Relaxed structures: V2WSi2

The outermost plane of V on both faces of a (100) film of V2WSi2 was replaced by Nb, Mo or Ta. The film has 15 atoms in its cell. They relaxed, at the in-plane lattice that an earlier step gave it.

A (100) film of V2WSi2, about 10 Å thick (on the ordered crystal's own axes), relaxed in PBEsol:
15
Lattice="6.4359 0 0 0 3.1912 0 0 0 21.588" pbc="T T F"
Si 2.43 1.596 6.606
V 4.606 0 6.744
W 0.022 1.596 7.546
Si 4.044 1.596 8.417
V 2.178 0 8.72
V 5.362 0 9.7
Si 0.822 1.596 9.947
W 3.218 1.596 10.794
Si 5.614 1.596 11.641
V 1.074 0 11.888
V 4.258 0 12.868
Si 2.392 1.596 13.171
W 6.414 1.596 14.042
V 1.83 0 14.844
Si 4.006 1.596 14.982

A (100) film of V2WSi2, about 10 Å thick (on the ordered crystal's own axes), relaxed in r2SCAN:
15
Lattice="6.4359 0 0 0 3.1912 0 0 0 21.588" pbc="T T F"
Si 2.429 1.596 6.595
V 4.596 0 6.722
W 0.023 1.596 7.531
Si 4.041 1.596 8.404
V 2.167 0 8.716
V 5.354 0 9.702
Si 0.816 1.596 9.946
W 3.218 1.596 10.794
Si 5.62 1.596 11.642
V 1.082 0 11.886
V 4.269 0 12.872
Si 2.395 1.596 13.184
W 6.412 1.596 14.057
V 1.84 0 14.866
Si 4.007 1.596 14.993

A (100) film of V2WSi2, about 10 Å thick (on the ordered crystal's own axes), with Nb for the outermost V, relaxed in PBEsol:
15
Lattice="6.4359 0 0 0 3.1912 0 0 0 21.3757" pbc="T T F"
Nb 4.573 0 6.461
Si 2.366 1.596 6.469
W 0.036 1.596 7.455
Si 4.028 1.596 8.32
V 2.162 0 8.575
V 5.383 0 9.565
Si 0.838 1.596 9.859
W 3.218 1.596 10.688
Si 5.598 1.596 11.517
V 1.053 0 11.811
V 4.274 0 12.8
Si 2.408 1.596 13.056
W 6.4 1.596 13.92
Nb 1.863 0 14.915
Si 4.07 1.596 14.907

A (100) film of V2WSi2, about 10 Å thick (on the ordered crystal's own axes), with Nb for the outermost V, relaxed in r2SCAN:
15
Lattice="6.4359 0 0 0 3.1912 0 0 0 21.3757" pbc="T T F"
Nb 4.57 0 6.437
Si 2.363 1.596 6.459
W 0.039 1.596 7.442
Si 4.026 1.596 8.308
V 2.155 0 8.571
V 5.376 0 9.567
Si 0.833 1.596 9.858
W 3.218 1.596 10.688
Si 5.603 1.596 11.517
V 1.06 0 11.808
V 4.281 0 12.804
Si 2.41 1.596 13.068
W 6.397 1.596 13.934
Nb 1.866 0 14.939
Si 4.073 1.596 14.917

A (100) film of V2WSi2, about 10 Å thick (on the ordered crystal's own axes), with Mo for the outermost V, relaxed in PBEsol:
15
Lattice="6.4359 0 0 0 3.1912 0 0 0 21.3757" pbc="T T F"
Si 2.42 1.596 6.479
Mo 4.557 0 6.625
W 0.056 1.596 7.414
Si 4.023 1.596 8.341
V 2.146 0 8.618
V 5.373 0 9.578
Si 0.821 1.596 9.846
W 3.218 1.596 10.688
Si 5.615 1.596 11.529
V 1.063 0 11.797
V 4.289 0 12.757
Si 2.413 1.596 13.035
W 6.38 1.596 13.961
Mo 1.879 0 14.75
Si 4.016 1.596 14.896

A (100) film of V2WSi2, about 10 Å thick (on the ordered crystal's own axes), with Mo for the outermost V, relaxed in r2SCAN:
15
Lattice="6.4359 0 0 0 3.1912 0 0 0 21.3757" pbc="T T F"
Si 2.415 1.596 6.465
Mo 4.551 0 6.604
W 0.058 1.596 7.399
Si 4.02 1.596 8.323
V 2.138 0 8.616
V 5.358 0 9.585
Si 0.812 1.596 9.843
W 3.218 1.596 10.688
Si 5.624 1.596 11.533
V 1.078 0 11.79
V 4.298 0 12.76
Si 2.416 1.596 13.052
W 6.378 1.596 13.977
Mo 1.885 0 14.771
Si 4.021 1.596 14.911

A (100) film of V2WSi2, about 10 Å thick (on the ordered crystal's own axes), with Ta for the outermost V, relaxed in PBEsol:
15
Lattice="6.4359 0 0 0 3.1912 0 0 0 21.3757" pbc="T T F"
Ta 4.581 0 6.468
Si 2.374 1.596 6.464
W 0.044 1.596 7.45
Si 4.034 1.596 8.33
V 2.169 0 8.565
V 5.383 0 9.57
Si 0.839 1.596 9.855
W 3.218 1.596 10.688
Si 5.597 1.596 11.521
V 1.053 0 11.806
V 4.267 0 12.811
Si 2.402 1.596 13.046
W 6.392 1.596 13.925
Ta 1.854 0 14.908
Si 4.062 1.596 14.911

A (100) film of V2WSi2, about 10 Å thick (on the ordered crystal's own axes), with Ta for the outermost V, relaxed in r2SCAN:
15
Lattice="6.4359 0 0 0 3.1912 0 0 0 21.3757" pbc="T T F"
Ta 4.576 0 6.449
Si 2.374 1.596 6.456
W 0.044 1.596 7.437
Si 4.034 1.596 8.32
V 2.166 0 8.561
V 5.376 0 9.571
Si 0.835 1.596 9.854
W 3.218 1.596 10.688
Si 5.601 1.596 11.522
V 1.06 0 11.804
V 4.27 0 12.815
Si 2.402 1.596 13.056
W 6.392 1.596 13.939
Ta 1.86 0 14.927
Si 4.062 1.596 14.919
